Relaxed structures: CuC2N2S2

In CuC2N2S2, every S atom was replaced by Se or Te. Each began in the structure of CuC2N2S2, and the atoms and the lattice relaxed within its symmetry.

CuC2N2S2 (P-1), relaxed in LDA (CP2K):
{"group": "P-1", "cell": {"a": 3.711, "b": 5.431, "c": 5.823, "alpha": 97.01, "beta": 94.82, "gamma": 108.96}, "sites": [["C", "2i", 0.2604, 0.4878, 0.7861], ["Cu", "1a", 0, 0, 0], ["N", "2i", 0.0979, 0.2756, 0.8274], ["S", "2i", 0.4585, 0.7778, 0.7199]]}

CuC2N2Se2 (P-1), spin-polarized, relaxed in PBE+D3(BJ) (VASP):
{"group": "P-1", "cell": {"a": 3.938, "b": 5.617, "c": 6.229, "alpha": 81.66, "beta": 86.38, "gamma": 71.3}, "sites": [["C", "2i", 0.2283, 0.5174, 0.7884], ["Cu", "1a", 0, 0, 0], ["N", "2i", 0.1504, 0.716, 0.851], ["Se", "2i", 0.3445, 0.2086, 0.7041]]}

CuC2N2Se2 (P-1), held on the lattice of CuC2N2S2, spin-polarized, relaxed in PBE+D3(BJ) (VASP):
{"group": "P-1", "cell": {"a": 3.82, "b": 5.531, "c": 5.987, "alpha": 95.12, "beta": 95.48, "gamma": 109.98}, "sites": [["C", "2i", 0.2487, 0.4902, 0.7789], ["Cu", "1a", 0, 0, 0], ["N", "2i", 0.1261, 0.2901, 0.8475], ["Se", "2i", 0.4404, 0.8033, 0.6897]]}

CuC2N2Se2 (P-1), held on the lattice of CuC2N2S2, spin-polarized, relaxed in LDA (CP2K) (doubtful):
{"group": "P-1", "cell": {"a": 3.709, "b": 5.426, "c": 5.82, "alpha": 97.0, "beta": 94.79, "gamma": 108.88}, "sites": [["C", "2i", 0.2445, 0.4852, 0.7791], ["Cu", "1a", 0, 0, 0], ["N", "2i", 0.1049, 0.2816, 0.8404], ["Se", "2i", 0.4353, 0.7983, 0.6947]]}
